Computed properties of Ba2SrAg (P4mm)

This crystal was built from Ba2SrZn (P4mm) by replacing Zn by Ag.

Method
The DFT code relaxed the cell in PBEsol, with the DFT code's soft PAW datasets, plane waves to 420 eV, Gaussian smearing of 0.1 eV. A copy was also relaxed with the hybrid HSE06.

Computing times, on virtual CPUs of a shared AMD EPYC server
Method | k-points | One run
PBEsol | 9×9×4 | 36 s on 1 CPU
r2SCAN | 9×9×4 | 79 s on 1 CPU
HSE06 | 7×7×3 | 2 min on 2 CPUs
HSEsol+SOC | 7×7×3 | 3.8 min on 16 CPUs
One run is the wall time to compute the 4-atom cell from scratch, at fixed geometry with those k-points, plus any analysis of its bands, orbitals and charges, which differs between methods.

The plasma energy is the unscreened one, from the bands' slopes on the Fermi surface, which was sampled on a fine grid of its own, and not on the k-mesh. It is not the plasmon's energy, which is shifted by transitions between bands. Among metals that have been measured, Drude fits to optical data mostly come within 10% of such values for simple and noble metals. They are up to about 40% lower for transition metals and their compounds, and lower still for strongly correlated ones. The mean over directions is a root mean square. The resistivity is only the part that phonons cause in a perfect, ordered crystal, by the Boltzmann equation with harmonic phonons and no thermal expansion. In tests, half of 74 compounds measured 1.1 to 2 times r2SCAN's value, or 1.2 to 2.1 times PBEsol's, in part from their defects. A quarter measured more, carbides often several times as much, and a few about a third less than was computed. The mean over directions is the inverse of the mean conductivity, and is near a polycrystal's value. HSE06 tends to make a metal's bands too wide and its moments too large, so a GGA is often nearer to measurement.

Properties
Property | PBEsol | HSE06
Formation energy (eV/atom) | −0.105 | −0.098
Volume per atom (Å³) | 42.62 | 47.67
Resistivity from phonons at 300 K (mean over directions), in μΩ cm | 61.4 | n/a
Drude plasma energy (mean over directions), in eV | 2.57 | n/a

It has no band gap in PBEsol. It has none in HSE06 or HSEsol+SOC either.

Stability
At 0 K, PBEsol finds no imaginary vibration in a supercell of 72 atoms, though r2SCAN in a DFT program finds an imaginary vibration in a supercell of 288 atoms, which may only come from too few k-points.

Structure
{"space_group": "P4mm (No. 99)", "abc_angstrom": [4.027, 4.027, 10.514], "angles": [90, 90, 90], "sites": [["Ag", "1b", 0.5, 0.5, 0.8141], ["Sr", "1a", 0, 0, 0.6475], ["Ba", "1a", 0, 0, 0.0008], ["Ba", "1b", 0.5, 0.5, 0.3326]]}